Relaxed structures: Ti8C3N2

Films of Ti8C3N2 with (110) faces were cut to different thicknesses. Each has the bulk's composition, and bare surfaces. Indices refer to the conventional cell of the ordered crystal (C2/m). The in-plane lattice was held at the bulk's, and all atoms relaxed.

Ti8C3N2 (C2/m), relaxed in r2SCAN+D3(BJ)-ATM:
{"group": "C2/m", "cell": {"a": 10.451, "b": 6.037, "c": 5.23, "beta": 110.12}, "sites": [["C", "2a", 0, 0, 0], ["C", "4h", 0, 0.2524, 0.5], ["N", "4i", 0.2485, 0.5, 0.4929], ["Ti", "4i", 0.1211, 0, 0.7425], ["Ti", "4i", 0.1253, 0.5, 0.7289], ["Ti", "8j", 0.125, 0.2415, 0.2644]]}

The (110) surface of Ti8C3N2 (C2/m), 5.1 Å film, relaxed in r2SCAN:
13
Lattice="5.2488 -0.0001 0 -1.8021 5.7785 0 0 0 16.8394" pbc="T T F"
Ti 2.549 2.328 6.658
Ti 1.621 5.254 6.742
C 0.839 3.409 7.035
N 1.775 0.516 7.102
Ti 0.037 1.594 7.719
Ti -0.845 4.443 7.743
C 3.447 2.606 8.42
Ti 2.49 0.768 9.097
Ti 1.608 3.618 9.121
N -0.131 4.696 9.737
C 0.806 1.802 9.805
Ti -1.778 5.736 10.098
Ti 4.344 2.884 10.182

The (110) surface of Ti8C3N2 (C2/m), 5.1 Å film, relaxed in PBEsol:
13
Lattice="5.204 -0.0002 0 -1.7869 5.739 0 0 0 16.8394" pbc="T T F"
Ti 2.527 2.304 6.659
Ti 1.633 5.226 6.793
C 0.837 3.386 7.039
N 1.752 0.509 7.101
Ti 0.042 1.589 7.741
Ti -0.827 4.413 7.746
C 3.417 2.588 8.42
Ti 2.458 0.763 9.094
Ti 1.589 3.587 9.099
N -0.121 4.667 9.738
C 0.793 1.789 9.8
Ti 3.414 5.689 10.047
Ti 4.307 2.872 10.18

The (110) surface of Ti8C3N2 (C2/m), 5.1 Å film, relaxed in r2SCAN+D3(BJ)-ATM:
13
Lattice="5.2295 -0.001 0 -1.7964 5.7609 0 0 0 16.8394" pbc="T T F"
Ti 2.543 2.321 6.655
Ti 1.617 5.238 6.738
C 0.833 3.398 7.033
N 1.767 0.513 7.102
Ti 0.035 1.587 7.721
Ti -0.845 4.431 7.744
C 3.434 2.597 8.42
Ti 2.483 0.764 9.096
Ti 1.603 3.608 9.118
N -0.129 4.682 9.738
C 0.805 1.797 9.807
Ti -1.776 5.718 10.101
Ti 4.325 2.873 10.185

The (110) surface of Ti8C3N2 (C2/m), 10.2 Å film, relaxed in r2SCAN:
26
Lattice="5.2488 -0.0001 0 -1.8021 5.7785 0 0 0 21.9618" pbc="T T F"
Ti 1.556 5.247 6.598
Ti 2.557 2.331 6.655
C 0.838 3.416 7.025
N 1.776 0.516 7.09
Ti 0.041 1.6 7.744
Ti -0.818 4.442 7.805
C 3.479 2.618 8.41
Ti 2.559 0.794 9.071
Ti 1.69 3.641 9.075
C 0.838 1.808 9.697
N -0.034 4.717 9.707
Ti -0.837 2.894 10.279
Ti -1.705 5.757 10.324
Ti 1.547 2.061 11.638
Ti 0.679 4.923 11.683
C 0.806 0.231 12.265
N -0.124 3.1 12.255
Ti 4.335 1.244 12.891
Ti 3.401 4.176 12.887
C 1.613 5.199 13.552
Ti 1.603 0.439 14.218
Ti 0.661 3.375 14.157
N -0.131 1.522 14.872
C -0.996 4.401 14.937
Ti 2.535 5.486 15.307
Ti 3.536 2.57 15.364

The (110) surface of Ti8C3N2 (C2/m), 10.2 Å film, relaxed in PBEsol:
26
Lattice="5.204 -0.0002 0 -1.7869 5.739 0 0 0 21.9618" pbc="T T F"
Ti 1.554 5.214 6.643
Ti 2.528 2.311 6.673
N 1.747 0.509 7.104
C 0.829 3.392 7.052
Ti 0.043 1.589 7.779
Ti -0.809 4.418 7.828
C 3.449 2.6 8.426
Ti 2.536 0.788 9.078
Ti 1.675 3.612 9.08
C 0.832 1.797 9.709
N -0.03 4.686 9.716
Ti -0.833 2.877 10.287
Ti -1.701 5.715 10.329
Ti 1.545 2.049 11.633
Ti 0.677 4.887 11.675
N -0.126 3.078 12.246
C 0.798 0.228 12.253
Ti 4.299 1.237 12.884
Ti 3.373 4.151 12.882
C 1.599 5.164 13.536
Ti 0.652 3.346 14.133
Ti 1.588 0.436 14.183
N -0.116 1.516 14.858
C -0.985 4.371 14.91
Ti 3.494 2.549 15.319
Ti 2.52 5.453 15.289

The (110) surface of Ti8C3N2 (C2/m), 10.2 Å film, relaxed in r2SCAN+D3(BJ)-ATM:
26
Lattice="5.2295 -0.001 0 -1.7964 5.7609 0 0 0 21.9618" pbc="T T F"
Ti 1.554 5.231 6.606
Ti 2.55 2.324 6.661
C 0.833 3.405 7.032
N 1.768 0.514 7.098
Ti 0.039 1.592 7.753
Ti -0.819 4.43 7.812
C 3.465 2.609 8.417
Ti 2.552 0.79 9.078
Ti 1.684 3.632 9.082
C 0.834 1.802 9.701
N -0.037 4.702 9.71
Ti -0.838 2.883 10.285
Ti -1.706 5.737 10.327
Ti 1.548 2.056 11.635
Ti 0.68 4.91 11.677
C 0.804 0.231 12.261
N -0.122 3.091 12.252
Ti 4.316 1.241 12.883
Ti 3.387 4.16 12.88
C 1.606 5.184 13.545
Ti 0.661 3.363 14.15
Ti 1.599 0.44 14.209
N -0.13 1.518 14.864
C -0.991 4.388 14.93
Ti 2.521 5.468 15.301
Ti 3.517 2.561 15.356

The (110) surface of Ti8C3N2 (C2/m), 15.4 Å film, relaxed in r2SCAN:
39
Lattice="5.2488 -0.0001 0 -1.8021 5.7785 0 0 0 27.0841" pbc="T T F"
Ti 2.556 2.332 6.643
Ti 1.557 5.246 6.589
C 0.834 3.414 7.007
N 1.774 0.516 7.069
Ti 0.041 1.6 7.731
Ti -0.823 4.442 7.789
C 3.48 2.619 8.398
Ti 2.565 0.792 9.049
Ti 1.691 3.645 9.054
C 0.836 1.807 9.681
N -0.033 4.717 9.692
Ti -0.832 2.897 10.268
Ti -1.696 5.755 10.304
Ti 1.576 2.07 11.604
Ti 0.708 4.929 11.662
C 0.824 0.235 12.241
N -0.11 3.102 12.25
Ti 4.392 1.245 12.934
Ti 3.434 4.199 12.912
C 1.645 5.211 13.542
Ti 0.7 3.399 14.15
Ti 1.658 0.445 14.172
N -0.048 1.542 14.834
C -0.981 4.409 14.843
Ti 2.581 5.494 15.423
Ti 3.516 2.575 15.48
Ti 0.674 1.748 16.816
Ti -0.263 4.668 16.78
C 4.255 2.837 17.403
N 3.323 5.706 17.392
Ti 3.401 0.999 18.031
Ti 2.526 3.853 18.035
C 1.612 2.025 18.686
Ti 0.666 0.203 19.295
Ti -0.199 3.044 19.353
N 3.318 4.128 20.015
C 4.258 1.23 20.077
Ti 2.536 2.312 20.441
Ti 1.733 5.177 20.495

The (110) surface of Ti8C3N2 (C2/m), 15.4 Å film, relaxed in PBEsol:
39
Lattice="5.204 -0.0002 0 -1.7869 5.739 0 0 0 27.0841" pbc="T T F"
Ti 2.528 2.312 6.678
Ti 1.556 5.213 6.652
N 1.745 0.509 7.102
C 0.826 3.39 7.053
Ti 0.043 1.589 7.783
Ti -0.811 4.417 7.832
C 3.45 2.601 8.432
Ti 2.54 0.786 9.075
Ti 1.676 3.615 9.077
C 0.831 1.796 9.711
N -0.028 4.686 9.72
Ti -0.827 2.879 10.294
Ti -1.693 5.714 10.328
Ti 1.571 2.056 11.621
Ti 0.702 4.893 11.673
C 0.817 0.233 12.251
N -0.11 3.081 12.258
Ti 4.352 1.241 12.94
Ti 3.404 4.17 12.917
C 1.631 5.176 13.542
Ti 0.696 3.372 14.144
Ti 1.644 0.442 14.167
N -0.046 1.532 14.826
C -0.973 4.38 14.833
Ti 2.559 5.459 15.411
Ti 3.477 2.557 15.463
Ti 0.671 1.734 16.79
Ti -0.25 4.638 16.756
C 4.217 2.816 17.373
N 3.289 5.665 17.364
Ti 3.372 0.997 18.007
Ti 2.508 3.827 18.009
C 1.598 2.011 18.652
Ti 0.655 0.196 19.253
Ti -0.199 3.023 19.301
C 4.222 1.222 20.031
N 3.303 4.104 19.982
Ti 2.52 2.301 20.406
Ti 1.705 5.138 20.433

The (110) surface of Ti8C3N2 (C2/m), 15.4 Å film, relaxed in r2SCAN+D3(BJ)-ATM:
39
Lattice="5.2295 -0.001 0 -1.7964 5.7609 0 0 0 27.0841" pbc="T T F"
Ti 1.556 5.229 6.606
Ti 2.55 2.325 6.657
C 0.829 3.402 7.023
N 1.767 0.513 7.085
Ti 0.04 1.592 7.749
Ti -0.824 4.429 7.805
C 3.466 2.61 8.413
Ti 2.559 0.786 9.065
Ti 1.685 3.636 9.069
C 0.833 1.801 9.694
N -0.036 4.701 9.704
Ti -0.832 2.886 10.282
Ti -1.698 5.736 10.314
Ti 1.577 2.064 11.611
Ti 0.708 4.915 11.665
C 0.821 0.235 12.245
N -0.108 3.093 12.254
Ti 4.372 1.242 12.934
Ti 3.419 4.183 12.912
C 1.638 5.195 13.542
Ti 1.653 0.446 14.172
Ti 0.7 3.387 14.15
N -0.05 1.537 14.83
C -0.978 4.395 14.839
Ti 2.567 5.475 15.419
Ti 3.495 2.565 15.473
Ti 0.675 1.744 16.802
Ti -0.256 4.655 16.77
C 4.239 2.829 17.39
N 3.311 5.689 17.381
Ti 3.387 0.993 18.015
Ti 2.513 3.843 18.02
C 1.606 2.019 18.671
Ti 0.666 0.201 19.279
Ti -0.197 3.038 19.335
N 3.305 4.116 19.999
C 4.243 1.227 20.061
Ti 2.522 2.304 20.427
Ti 1.719 5.161 20.478
